Relaxed structures: Nb4W2Mo3

Films of Nb4W2Mo3 with (11-20) faces were cut to different thicknesses. Each has the bulk's composition, and bare surfaces. Indices refer to the conventional cell of the ordered crystal (P-3m1). The in-plane lattice was held at the bulk's, and all atoms relaxed.

The (11-20) surface of Nb4W2Mo3 (P-3m1), 4.5 Å film, relaxed in r2SCAN:
18
Lattice="8.3739 0 0 0 7.8697 0 0 0 15.2567" pbc="T T F"
Nb 0.918 1.303 6.541
Nb 5.621 3.915 6.491
Nb 2.753 3.955 6.491
Nb 7.456 6.567 6.541
W 6.457 1.287 6.647
Mo 0 3.935 6.645
W 1.917 6.583 6.647
Mo 3.779 1.285 6.657
Mo 4.595 6.585 6.657
Mo 0 0 8.612
W 1.917 2.648 8.61
Mo 4.595 2.65 8.599
Mo 3.779 5.22 8.599
W 6.457 5.222 8.61
Nb 7.456 2.632 8.715
Nb 0.918 5.237 8.715
Nb 2.753 0.02 8.765
Nb 5.621 7.85 8.765

The (11-20) surface of Nb4W2Mo3 (P-3m1), 4.5 Å film, relaxed in PBEsol:
18
Lattice="8.3083 0 0 0 7.8175 0 0 0 15.2567" pbc="T T F"
Nb 2.739 3.925 6.501
Nb 5.569 3.893 6.501
Nb 0.917 1.297 6.55
W 6.409 1.281 6.646
W 1.9 6.536 6.646
Nb 7.392 6.521 6.55
Mo 3.743 1.272 6.661
Mo 0 3.909 6.659
Mo 4.566 6.546 6.661
Mo 0 0 8.597
W 1.9 2.628 8.611
Mo 4.566 2.637 8.596
Mo 3.743 5.18 8.596
W 6.409 5.19 8.611
Nb 7.392 2.612 8.706
Nb 0.917 5.206 8.706
Nb 2.739 0.016 8.755
Nb 5.569 7.801 8.755

The (11-20) surface of Nb4W2Mo3 (P-3m1), 6.8 Å film, relaxed in r2SCAN:
27
Lattice="8.3739 0 0 0 7.8697 0 0 0 17.5133" pbc="T T F"
Nb 0.904 1.31 6.513
Mo 0 3.935 6.543
Nb 2.744 3.928 6.482
Nb 5.63 3.942 6.482
Nb 7.47 6.56 6.513
Mo 3.783 1.322 6.591
W 6.437 1.317 6.565
Mo 4.591 6.548 6.591
W 1.937 6.553 6.565
Mo 0 0 8.757
Nb 2.763 0.008 8.757
W 1.885 2.636 8.757
Mo 4.605 2.636 8.757
Nb 7.431 2.62 8.757
Mo 3.769 5.234 8.757
W 6.489 5.233 8.757
Nb 0.943 5.25 8.757
Nb 5.611 7.862 8.757
Mo 3.783 1.322 10.922
W 6.437 1.317 10.948
Mo 4.591 6.548 10.922
W 1.937 6.553 10.948
Nb 0.904 1.31 11
Mo 0 3.935 10.97
Nb 2.744 3.928 11.031
Nb 5.63 3.942 11.031
Nb 7.47 6.56 11

The (11-20) surface of Nb4W2Mo3 (P-3m1), 6.8 Å film, relaxed in PBEsol:
27
Lattice="8.3083 0 0 0 7.8175 0 0 0 17.5133" pbc="T T F"
Nb 0.9 1.301 6.529
Nb 2.731 3.9 6.503
Nb 5.577 3.917 6.503
Nb 7.409 6.516 6.529
Mo 3.744 1.315 6.612
W 6.396 1.307 6.585
Mo 0 3.909 6.573
W 1.912 6.51 6.585
Mo 4.565 6.503 6.612
Mo 0 0 8.757
Nb 2.745 0.01 8.757
W 1.871 2.617 8.757
Mo 4.574 2.622 8.757
Nb 7.374 2.601 8.757
Nb 0.934 5.216 8.757
Mo 3.734 5.196 8.757
W 6.438 5.2 8.757
Nb 5.563 7.808 8.757
Mo 3.744 1.315 10.901
W 6.396 1.307 10.928
Mo 0 3.909 10.94
W 1.912 6.51 10.928
Mo 4.565 6.503 10.901
Nb 0.9 1.301 10.985
Nb 2.731 3.9 11.011
Nb 5.577 3.917 11.011
Nb 7.409 6.516 10.985

The (11-20) surface of Nb4W2Mo3 (P-3m1), 9.0 Å film, relaxed in r2SCAN:
36
Lattice="8.3739 0 0 0 7.8697 0 0 0 19.77" pbc="T T F"
Nb 0.909 1.305 6.52
Nb 2.748 3.937 6.495
Nb 5.626 3.933 6.495
Nb 7.464 6.564 6.52
Mo 3.792 1.309 6.598
W 6.444 1.308 6.572
Mo 0 3.935 6.555
W 1.93 6.562 6.572
Mo 4.582 6.561 6.598
Mo 0 0 8.729
W 1.894 2.629 8.728
Mo 4.611 2.629 8.731
Nb 7.44 2.619 8.745
Mo 3.763 5.24 8.731
W 6.48 5.24 8.728
Nb 0.934 5.25 8.745
Nb 2.767 0.002 8.76
Nb 5.607 7.868 8.76
Nb 0.934 1.315 11.025
Mo 3.763 1.306 11.039
W 6.48 1.305 11.042
Mo 0 3.935 11.041
Nb 2.767 3.937 11.011
Nb 5.607 3.933 11.011
W 1.894 6.564 11.042
Mo 4.611 6.564 11.039
Nb 7.44 6.554 11.025
Mo 0 0 13.215
W 1.93 2.627 13.198
Mo 4.582 2.626 13.172
Nb 7.464 2.629 13.25
Nb 0.909 5.24 13.25
Mo 3.792 5.244 13.172
W 6.444 5.243 13.198
Nb 2.748 0.002 13.275
Nb 5.626 7.867 13.275

The (11-20) surface of Nb4W2Mo3 (P-3m1), 9.0 Å film, relaxed in PBEsol:
36
Lattice="8.3083 0 0 0 7.8175 0 0 0 19.77" pbc="T T F"
Nb 0.904 1.299 6.543
Nb 2.734 3.912 6.523
Nb 5.575 3.905 6.523
Nb 7.405 6.519 6.543
Mo 3.753 1.299 6.626
W 6.404 1.3 6.6
Mo 0 3.909 6.591
W 1.904 6.517 6.6
Mo 4.555 6.519 6.626
Mo 0 0 8.738
W 1.877 2.61 8.739
Mo 4.579 2.614 8.741
Mo 3.729 5.203 8.741
W 6.431 5.207 8.739
Nb 2.75 0.003 8.768
Nb 7.383 2.602 8.755
Nb 0.925 5.216 8.755
Nb 5.559 7.814 8.768
Nb 0.925 1.307 11.015
Mo 3.729 1.295 11.029
W 6.431 1.299 11.031
Mo 0 3.909 11.032
Nb 2.75 3.912 11.002
Nb 5.559 3.906 11.002
W 1.877 6.519 11.031
Mo 4.579 6.523 11.029
Nb 7.383 6.51 11.015
Mo 4.555 2.61 13.144
Mo 3.753 5.208 13.144
Mo 0 0 13.179
Nb 2.734 0.003 13.247
W 1.904 2.609 13.17
Nb 7.405 2.61 13.227
Nb 0.904 5.207 13.227
W 6.404 5.209 13.17
Nb 5.575 7.814 13.247
